Relaxed structures: C14H26NiO6

In C14H26NiO6, every Ni atom was replaced by Pd or Pt. Each began in the structure of C14H26NiO6, and the atoms and the lattice relaxed within its symmetry.

C14H26NiO6 (P-1), spin-polarized, relaxed in r2SCAN+rVV10:
{"group": "P-1", "cell": {"a": 5.201, "b": 8.635, "c": 9.036, "alpha": 74.78, "beta": 81.13, "gamma": 76.68}, "sites": [["C", "2i", 0.0033, 0.6505, 0.2509], ["C", "2i", 0.138, 0.7602, 0.2826], ["C", "2i", 0.1533, 0.3179, 0.8708], ["C", "2i", 0.2825, 0.4511, 0.8857], ["C", "2i", 0.2826, 0.7062, 0.4252], ["C", "2i", 0.3494, 0.1906, 0.3208], ["C", "2i", 0.4011, 0.9158, 0.7363], ["H", "2i", 0.022, 0.5302, 0.3281], ["H", "2i", 0.1814, 0.1862, 0.2641], ["H", "2i", 0.2054, 0.5697, 0.8119], ["H", "2i", 0.2119, 0.796, 0.4954], ["H", "2i", 0.2284, 0.9113, 0.6838], ["H", "2i", 0.2537, 0.461, 0.0053], ["H", "2i", 0.2569, 0.5856, 0.4937], ["H", "2i", 0.3055, 0.1467, 0.4452], ["H", "2i", 0.3728, 0.3175, 0.2977], ["H", "2i", 0.4238, 0.0433, 0.7094], ["H", "2i", 0.4947, 0.704, 0.3924], ["H", "2i", 0.4971, 0.419, 0.8568], ["H", "2i", 0.4983, 0.8546, 0.9489], ["Ni", "1a", 0, 0, 0], ["O", "2i", 0.1521, 0.9018, 0.2005], ["O", "2i", 0.2004, 0.182, 0.97], ["O", "2i", 0.338, 0.8614, 0.8994]]}

C14H26NiO6 (P-1), spin-polarized, relaxed in rVV10:
{"group": "P-1", "cell": {"a": 5.227, "b": 8.666, "c": 9.098, "alpha": 74.68, "beta": 81.08, "gamma": 76.84}, "sites": [["C", "2i", 0.0022, 0.649, 0.2527], ["C", "2i", 0.1367, 0.7589, 0.2847], ["C", "2i", 0.1537, 0.3211, 0.8687], ["C", "2i", 0.2798, 0.7052, 0.4278], ["C", "2i", 0.2828, 0.4555, 0.8821], ["C", "2i", 0.3438, 0.1915, 0.3231], ["C", "2i", 0.4057, 0.9143, 0.7335], ["H", "2i", 0.0202, 0.5288, 0.3306], ["H", "2i", 0.1755, 0.1846, 0.2679], ["H", "2i", 0.2033, 0.7925, 0.5], ["H", "2i", 0.2071, 0.5733, 0.8066], ["H", "2i", 0.2332, 0.9085, 0.6815], ["H", "2i", 0.2513, 0.4683, 0.0008], ["H", "2i", 0.2579, 0.5828, 0.4944], ["H", "2i", 0.3014, 0.1483, 0.4477], ["H", "2i", 0.3645, 0.3194, 0.2984], ["H", "2i", 0.4276, 0.0423, 0.7062], ["H", "2i", 0.4913, 0.7066, 0.3963], ["H", "2i", 0.4972, 0.1472, 0.0526], ["H", "2i", 0.4978, 0.4236, 0.8546], ["Ni", "1a", 0, 0, 0], ["O", "2i", 0.1519, 0.9017, 0.2025], ["O", "2i", 0.2001, 0.1851, 0.9699], ["O", "2i", 0.3416, 0.8596, 0.8976]]}

C14H26PdO6 (P-1), relaxed in rVV10:
{"group": "P-1", "cell": {"a": 5.207, "b": 9.221, "c": 9.41, "alpha": 67.48, "beta": 75.16, "gamma": 83.21}, "sites": [["C", "2i", 0.066, 0.6503, 0.2595], ["C", "2i", 0.0854, 0.339, 0.8484], ["C", "2i", 0.1865, 0.7727, 0.2708], ["C", "2i", 0.2072, 0.4857, 0.8343], ["C", "2i", 0.273, 0.1577, 0.3791], ["C", "2i", 0.3371, 0.7349, 0.3987], ["C", "2i", 0.4706, 0.8478, 0.7418], ["H", "2i", 0.0717, 0.5872, 0.8016], ["H", "2i", 0.0931, 0.5328, 0.3439], ["H", "2i", 0.1052, 0.1236, 0.3484], ["H", "2i", 0.2338, 0.2773, 0.38], ["H", "2i", 0.258, 0.8072, 0.4703], ["H", "2i", 0.2625, 0.4732, 0.9431], ["H", "2i", 0.2826, 0.0776, 0.4994], ["H", "2i", 0.3002, 0.8144, 0.7127], ["H", "2i", 0.3229, 0.6107, 0.476], ["H", "2i", 0.3916, 0.5094, 0.7407], ["H", "2i", 0.3925, 0.223, 0.0646], ["H", "2i", 0.4285, 0.9677, 0.7421], ["H", "2i", 0.4525, 0.2363, 0.6548], ["O", "2i", 0.1413, 0.2114, 0.9574], ["O", "2i", 0.1831, 0.9193, 0.1818], ["O", "2i", 0.479, 0.7391, 0.8976], ["Pd", "1a", 0, 0, 0]]}
